BaNi2Bi2O8 (R-3)

The starting structure is that of BaNi2As2O8 (R-3), with As replaced by Bi.

How was it computed?
The geometry is from PBEsol (GPAW, 800 eV cutoff) under symmetry constraints. Single-point runs followed with r2SCAN (VASP). Values from the machine-learned potential MACE-MPA-0 follow a separate relaxation.

Computing times, on virtual CPUs of a shared server
Method | k-points | Work | Runs | Total CPU time
r2SCAN (VASP) | 7×7×7 | 2 cells of 13 atoms, fixed geometry | 10 | 5 h
This crystal was computed as one of a series. A total includes any relaxation, mostly from another method's geometry, and further runs for band edges, spin states, other properties or references, whose cells and meshes can differ.

PBEsol often misses the gap of magnetic compounds like this one. Bulk BaNi2Bi2O8 was computed with parallel spins. At its relaxed geometry under PBEsol, one antiparallel start ends about 65 meV per magnetic atom higher, and no other order was tried.

Where are the atoms?
The crystal is trigonal (R-3). Its primitive cell in extended XYZ format, in Å:
13
Lattice="-5.0461 0 0 2.5231 -4.3701 0 2.5231 1.4567 9.4423" pbc="T T T"
O 0 0 3.99
O 0 -2.913 5.452
O -1.002 -1.195 8.337
O 1.536 -0.271 8.337
O 1.989 -2.905 8.337
O 1.002 -1.718 1.106
O -1.536 -2.643 1.106
O -1.989 -0.009 1.106
Ni 0 -2.913 0.009
Ni 0 0 9.433
Ba 2.523 -1.457 4.721
Bi 0 -2.913 7.503
Bi 0 0 1.939

What does the calculation predict?
Property | Method and value
Formation energy (eV/atom) | PBEsol gives −1.095
Spin moment per atom (μB) | PBEsol gives 0.13, r2SCAN gives 0.13
Volume per atom (Å³) | PBEsol gives 16.02, MACE-MPA-0 gives 16.05
Bulk modulus (GPa) | MACE-MPA-0 gives 54

It has no band gap in PBEsol, and the states at the Fermi level are mainly Ni d and O p.

What is known of its stability?
At 0 K, MACE-MPA-0 finds a vibration that is very soft or unstable.